Crystal record: LiScN2Br2 (P21/c)

LiScN2Br2 was modelled from LiScN2Cl2 (P21/c; itself made from MgO2 by substitution) by replacing Cl by Br.

How was it computed?
We optimised the atoms and lattice with plane-wave PBEsol in Quantum ESPRESSO, keeping the symmetry. For comparison we relaxed it with the machine-learned potential PET-MAD-S 1.6.

Computing times, on virtual CPUs of a shared server
Method | k-points | One run
PBEsol (Quantum ESPRESSO) | 6×5×5 | 2.8 min on 8 CPUs
PET-MAD-S 1.6 | n/a | under 1 s on 1 CPU
One run is the wall time to compute the 12-atom cell from scratch, at fixed geometry with those k-points, plus any analysis of its bands, orbitals and charges, which differs between methods.

A machine-learned potential finds that this structure, once disturbed, distorts and gains at least 78 meV per atom. The density of states is a broadened average over interpolated bands, and can be 20% or more from the value at the Fermi level itself. The formation energy's elemental references include the Br2 molecule.

What does the calculation predict?
Method | Formation energy (eV/atom) | Volume per atom (Å³) | Bulk modulus (GPa) | Density of states within 0.4 eV of E_F (states/eV per atom)
PBEsol | −1.048 | 22.55 | n/a | 0.34
PET-MAD-S 1.6 | −1.151 | 23.59 | 38 | n/a

It has no band gap in PBEsol, and the states at the Fermi level are mainly N p and Sc d.

What is known of its stability?
At 0 K, PET-MAD-S 1.6 finds it unstable, with imaginary vibration at the zone centre (down to 102i cm⁻¹).

Where are the atoms?
The crystal is monoclinic, P21/c (No. 14), with a = 5.184 Å, b = 7.038 Å, c = 7.454 Å, β = 95.8°. Its sites are Li 2d (1/2, 0, 1/2); N 4e (0.389, 0.021, 0.001); Br 4e (0.111, 0.841, 0.335); Sc 2a (0, 0, 0).